Relaxed structures: Ti2NbCN2

Films of Ti2NbCN2 with (110) faces were cut to different thicknesses. Each has the bulk's composition, and bare surfaces. The in-plane lattice was held at the bulk's, and all atoms relaxed.

Ti2NbCN2 (I4mm), relaxed in r2SCAN+SOC:
{"group": "I4mm", "cell": {"a": 3.057, "c": 13.038}, "sites": [["C", "2a", 0, 0, 0.8309], ["N", "2a", 0, 0, 0.1675], ["N", "2a", 0, 0, 0.5016], ["Nb", "2a", 0, 0, 0.9943], ["Ti", "2a", 0, 0, 0.3316], ["Ti", "2a", 0, 0, 0.6741]]}

The (110) surface of Ti2NbCN2 (I4mm), 4.3 Å film, relaxed in r2SCAN:
12
Lattice="6.8675 0.0036 0 -1.3626 4.1023 0 0 0 15.1472" pbc="T T F"
N 0.016 0.005 6.425
C 4.091 1.359 6.412
Ti 2.136 0.709 6.601
Nb 6.124 2.034 6.612
N 1.403 2.743 6.557
Ti 3.427 3.416 6.587
Ti 1.454 2.761 8.546
Nb 5.443 4.085 8.535
N 2.084 0.692 8.59
Ti 4.108 1.364 8.56
N -0.666 2.056 8.722
C 3.41 3.41 8.736

The (110) surface of Ti2NbCN2 (I4mm), 4.3 Å film, relaxed in PBEsol:
12
Lattice="6.813 0.0005 0 -1.3536 4.0752 0 0 0 15.1472" pbc="T T F"
N 0.008 0.002 6.436
C 4.062 1.349 6.439
N 1.397 2.726 6.538
Ti 2.102 0.698 6.608
Nb 6.096 2.025 6.615
Ti 3.392 3.389 6.588
Ti 1.425 2.736 8.539
Nb 5.419 4.062 8.533
N 2.074 0.689 8.609
Ti 4.069 1.351 8.559
N -0.669 2.04 8.711
C 3.385 3.387 8.708

The (110) surface of Ti2NbCN2 (I4mm), 4.3 Å film, relaxed in r2SCAN+SOC:
12
Lattice="6.8683 0.0036 0 -1.3628 4.1028 0 0 0 15.1472" pbc="T T F"
N 0.015 0.005 6.426
C 4.092 1.359 6.412
Ti 2.136 0.709 6.601
Nb 6.125 2.034 6.612
N 1.403 2.744 6.559
Ti 3.428 3.416 6.587
Ti 1.454 2.761 8.546
Nb 5.444 4.086 8.536
N 2.084 0.692 8.588
Ti 4.109 1.365 8.56
N -0.666 2.057 8.721
C 3.41 3.41 8.735

The (110) surface of Ti2NbCN2 (I4mm), 6.4 Å film, relaxed in r2SCAN:
18
Lattice="6.8675 0.0036 0 -1.3626 4.1023 0 0 0 17.2944" pbc="T T F"
N 0.023 0.008 6.397
C 4.1 1.362 6.381
N 1.389 2.739 6.495
Ti 2.134 0.709 6.648
Nb 6.124 2.034 6.62
Ti 3.406 3.409 6.595
N 2.071 0.688 8.647
Ti 4.133 1.373 8.647
N -0.631 2.068 8.647
Ti 1.486 2.771 8.647
C 3.4 3.407 8.647
Nb 5.413 4.075 8.647
Ti 2.134 0.709 10.647
Nb 6.124 2.034 10.675
Ti 3.406 3.409 10.699
N 1.389 2.739 10.8
N 0.023 0.008 10.897
C 4.1 1.362 10.913

The (110) surface of Ti2NbCN2 (I4mm), 6.4 Å film, relaxed in PBEsol:
18
Lattice="6.813 0.0005 0 -1.3536 4.0752 0 0 0 17.2944" pbc="T T F"
N 0.016 0.005 6.403
C 4.069 1.351 6.405
N 1.384 2.722 6.491
Nb 6.092 2.024 6.631
Ti 3.379 3.385 6.607
Ti 2.101 0.698 6.661
N 2.058 0.684 8.647
Ti 4.093 1.359 8.647
N -0.638 2.051 8.647
Ti 1.454 2.745 8.647
C 3.374 3.383 8.647
Nb 5.388 4.052 8.647
Ti 2.101 0.698 10.634
Nb 6.092 2.024 10.664
Ti 3.379 3.385 10.687
N 1.384 2.722 10.804
N 0.016 0.005 10.892
C 4.069 1.351 10.89

The (110) surface of Ti2NbCN2 (I4mm), 6.4 Å film, relaxed in r2SCAN+SOC:
18
Lattice="6.8683 0.0036 0 -1.3628 4.1028 0 0 0 17.2944" pbc="T T F"
N 0.023 0.008 6.397
C 4.1 1.362 6.382
N 1.39 2.739 6.495
Ti 2.134 0.709 6.648
Nb 6.125 2.034 6.619
Ti 3.407 3.409 6.595
N 2.072 0.688 8.647
Ti 4.133 1.373 8.647
N -0.632 2.068 8.647
Ti 1.486 2.771 8.647
C 3.401 3.407 8.647
Nb 5.414 4.076 8.647
Ti 2.134 0.709 10.647
Nb 6.125 2.034 10.675
Ti 3.407 3.409 10.7
N 1.39 2.739 10.8
N 0.023 0.008 10.897
C 4.1 1.362 10.913

The (110) surface of Ti2NbCN2 (I4mm), 8.6 Å film, relaxed in r2SCAN:
24
Lattice="6.8675 0.0036 0 -1.3626 4.1023 0 0 0 19.4416" pbc="T T F"
N 0.032 0.011 6.361
C 4.108 1.365 6.396
N 1.392 2.74 6.526
Ti 2.108 0.7 6.644
Nb 6.138 2.039 6.569
Ti 3.414 3.411 6.586
N 2.068 0.687 8.625
N -0.663 2.057 8.632
C 3.407 3.409 8.629
Nb 5.428 4.08 8.558
Ti 4.121 1.369 8.684
Ti 1.476 2.768 8.689
N 0.019 0.006 10.809
Ti 2.157 0.716 10.752
C 4.088 1.358 10.812
N 1.387 2.738 10.816
Ti 3.44 3.42 10.758
Nb 6.109 2.029 10.884
Ti 1.427 2.751 12.797
N 2.073 0.689 12.916
Ti 4.095 1.36 12.856
Nb 5.457 4.09 12.872
C 3.427 3.416 13.046
N -0.649 2.062 13.081

The (110) surface of Ti2NbCN2 (I4mm), 8.6 Å film, relaxed in PBEsol:
24
Lattice="6.813 0.0005 0 -1.3536 4.0752 0 0 0 19.4416" pbc="T T F"
N 0.02 0.007 6.387
C 4.073 1.353 6.421
N 1.383 2.722 6.532
Nb 6.101 2.026 6.593
Ti 3.385 3.387 6.605
Ti 2.083 0.692 6.664
N 2.059 0.684 8.637
N -0.661 2.043 8.641
C 3.381 3.385 8.636
Nb 5.401 4.056 8.581
Ti 4.085 1.357 8.685
Ti 1.447 2.743 8.701
Ti 2.124 0.705 10.74
N 0.016 0.005 10.801
C 4.057 1.348 10.805
N 1.382 2.721 10.805
Ti 3.409 3.395 10.757
Nb 6.077 2.019 10.86
Ti 4.062 1.349 12.836
Ti 1.406 2.729 12.778
Nb 5.424 4.064 12.849
N 2.06 0.684 12.909
C 3.396 3.391 13.02
N -0.657 2.044 13.055

The (110) surface of Ti2NbCN2 (I4mm), 8.6 Å film, relaxed in r2SCAN+SOC:
24
Lattice="6.8683 0.0036 0 -1.3628 4.1028 0 0 0 19.4416" pbc="T T F"
N 0.032 0.01 6.36
C 4.109 1.365 6.395
N 1.392 2.74 6.527
Ti 2.109 0.7 6.643
Nb 6.139 2.039 6.569
Ti 3.414 3.412 6.585
N 2.069 0.687 8.625
N -0.663 2.058 8.633
C 3.407 3.409 8.629
Nb 5.429 4.081 8.558
Ti 4.122 1.369 8.683
Ti 1.476 2.768 8.689
N 0.019 0.006 10.809
Ti 2.157 0.716 10.753
C 4.089 1.358 10.812
N 1.387 2.738 10.817
Ti 3.441 3.421 10.758
Nb 6.111 2.03 10.884
Ti 1.427 2.752 12.798
N 2.073 0.689 12.915
Ti 4.096 1.36 12.856
Nb 5.458 4.09 12.872
C 3.427 3.416 13.046
N -0.65 2.062 13.082

The (110) surface of Ti2NbCN2 (I4mm), 10.7 Å film, relaxed in r2SCAN:
30
Lattice="6.8675 0.0036 0 -1.3626 4.1023 0 0 0 21.5888" pbc="T T F"
N 0.029 0.01 6.355
C 4.096 1.361 6.383
N 1.395 2.741 6.525
Ti 2.116 0.703 6.634
Nb 6.139 2.039 6.591
Ti 3.407 3.409 6.571
N 2.073 0.688 8.634
N -0.655 2.06 8.646
C 3.409 3.41 8.626
Nb 5.424 4.079 8.572
Ti 4.116 1.367 8.653
Ti 1.481 2.769 8.676
N 0.023 0.008 10.794
Ti 2.151 0.714 10.794
C 4.092 1.359 10.794
Nb 6.108 2.029 10.794
N 1.383 2.737 10.794
Ti 3.437 3.419 10.794
Ti 4.116 1.367 12.936
N -0.655 2.06 12.943
Ti 1.481 2.769 12.913
N 2.073 0.688 12.954
C 3.409 3.41 12.963
Nb 5.424 4.079 13.017
Ti 2.116 0.703 14.955
Nb 6.139 2.039 14.998
Ti 3.407 3.409 15.018
N 1.395 2.741 15.064
N 0.029 0.01 15.234
C 4.096 1.361 15.206

The (110) surface of Ti2NbCN2 (I4mm), 10.7 Å film, relaxed in PBEsol:
30
Lattice="6.813 0.0005 0 -1.3536 4.0752 0 0 0 21.5888" pbc="T T F"
N 0.019 0.006 6.379
C 4.065 1.35 6.422
N 1.388 2.723 6.53
Nb 6.105 2.028 6.616
Ti 3.381 3.385 6.597
Ti 2.086 0.693 6.659
C 3.382 3.386 8.641
Nb 5.397 4.055 8.596
N 2.061 0.685 8.655
Ti 4.078 1.354 8.667
N -0.658 2.044 8.656
Ti 1.451 2.744 8.682
N 0.018 0.006 10.794
Ti 2.118 0.704 10.794
C 4.061 1.349 10.794
Nb 6.077 2.019 10.794
N 1.379 2.72 10.794
Ti 3.402 3.392 10.794
N 2.061 0.685 12.933
Ti 4.078 1.354 12.922
N -0.658 2.044 12.933
Ti 1.451 2.744 12.907
C 3.382 3.386 12.947
Nb 5.397 4.055 12.993
Ti 2.086 0.693 14.929
Nb 6.105 2.028 14.972
Ti 3.381 3.385 14.992
N 1.388 2.723 15.059
N 0.019 0.006 15.21
C 4.065 1.35 15.167

The (110) surface of Ti2NbCN2 (I4mm), 10.7 Å film, relaxed in r2SCAN+SOC:
30
Lattice="6.8683 0.0036 0 -1.3628 4.1028 0 0 0 21.5888" pbc="T T F"
N 0.029 0.01 6.355
C 4.097 1.361 6.383
N 1.395 2.741 6.524
Ti 2.116 0.703 6.633
Nb 6.14 2.039 6.591
Ti 3.407 3.409 6.57
N 2.073 0.688 8.635
N -0.655 2.06 8.645
C 3.409 3.41 8.626
Nb 5.425 4.08 8.572
Ti 4.117 1.367 8.652
Ti 1.482 2.77 8.675
N 0.023 0.008 10.794
Ti 2.151 0.714 10.794
C 4.093 1.359 10.794
Nb 6.109 2.029 10.794
N 1.383 2.737 10.794
Ti 3.438 3.42 10.794
Ti 4.117 1.367 12.937
N -0.655 2.06 12.943
Ti 1.482 2.77 12.914
N 2.073 0.688 12.954
C 3.409 3.41 12.963
Nb 5.425 4.08 13.016
Ti 2.116 0.703 14.955
Nb 6.14 2.039 14.998
Ti 3.407 3.409 15.019
N 1.395 2.741 15.064
N 0.029 0.01 15.234
C 4.097 1.361 15.206
